Crystal record: Zr3CuZn2 (P4/mmm)

Zr3CuZn2 was built from Zr3PdZn2 (P4/mmm) by replacing Pd by Cu.

Method
We optimised the atoms and lattice with plane-wave PBEsol in our DFT code, keeping the symmetry. For comparison we relaxed it with the machine-learned potential MACE-MPA-0.

Computing times, on virtual CPUs of a shared AMD EPYC server
Method | k-points | One run
PBEsol (our DFT code) | 10×10×4 | 23 s on 1 CPU
OFR2 (VASP) | 10×10×4 | not given
r2SCAN (our DFT code) | 10×10×4 | 23 s on 1 CPU
HISS (our DFT code) | 8×8×3 | 58 s on 2 CPUs
HSE06 (our DFT code) | 8×8×3 | 48 s on 2 CPUs
MACE-MPA-0 | n/a | under 1 s on 1 CPU
One run is the wall time to compute the 6-atom cell from scratch, at fixed geometry with those k-points, plus any analysis of its bands, orbitals and charges, which differs between methods.

The plasma energy is the unscreened one, from the bands' slopes on the Fermi surface, which was sampled on a fine grid of its own, and not on the k-mesh. It is not the plasmon's energy, which is shifted by transitions between bands. Among metals that have been measured, Drude fits to optical data mostly come within 10% of such values for simple and noble metals. They are up to about 40% lower for transition metals and their compounds, and lower still for strongly correlated ones. The mean over directions is a root mean square. The product ρλ of resistivity and mean free path follows from the Fermi surface alone, which was sampled on a fine grid of its own, and not on the k-mesh. It assumes one mean free path λ for all electrons, and gives neither ρ nor λ by itself. The smaller it is, the less resistivity a thin film's or wire's surfaces add. As a guide to real films it is rough: among metals that have been measured, fits to resistivity against thickness match it for some, and are larger for most, at times tenfold. The mean over directions is a harmonic one.

Structure
The crystal is tetragonal (P4/mmm). Its primitive cell in extended XYZ format, in Å:
6
Lattice="3.2358 0 0 0 3.2358 0 0 0 10.0189" pbc="T T T"
Zn 1.618 1.618 1.71
Zn 1.618 1.618 8.309
Zr 0 0 0
Zr 0 0 3.392
Zr 0 0 6.627
Cu 1.618 1.618 5.009

Properties
Property | PBEsol | MACE-MPA-0
Formation energy (eV/atom) | −0.230 | −0.221
Volume per atom (Å³) | 17.48 | 18.17
Drude plasma energy (mean over directions), in eV | 3.39 | n/a
Resistivity times mean free path, ρλ (mean over directions), in 10⁻¹⁶ Ω m² | 14.7 | n/a

It has no band gap in PBEsol, and the states at the Fermi level are mainly Zr d. It has none in HISS or HSE06 either.

Stability
At 0 K, PBEsol finds an imaginary vibration in a supercell of 192 atoms, which may only come from too few k-points, though r2SCAN in our DFT code finds no imaginary vibration at the zone centre.